Relaxed structures: Ni3Ge

In Ni3Ge, every Ge atom was replaced by Si or Pt. Each began in the structure of Ni3Ge, and the atoms and the lattice relaxed within its symmetry.

Ni3Ge (Pm-3m), relaxed in PBE (VASP):
{"group": "Pm-3m", "cell": {"a": 3.579}, "sites": [["Ge", "1a", 0, 0, 0], ["Ni", "3c", 0, 0.5, 0.5]]}

Ni3Si (Pm-3m), relaxed in PBE (VASP):
{"group": "Pm-3m", "cell": {"a": 3.506}, "sites": [["Ni", "3c", 0, 0.5, 0.5], ["Si", "1a", 0, 0, 0]]}

Ni3Si (Pm-3m), held on the lattice of Ni3Ge, spin-polarized, relaxed in PBE (VASP):
{"group": "Pm-3m", "cell": {"a": 3.579}, "sites": [["Ni", "3c", 0, 0.5, 0.5], ["Si", "1a", 0, 0, 0]]}
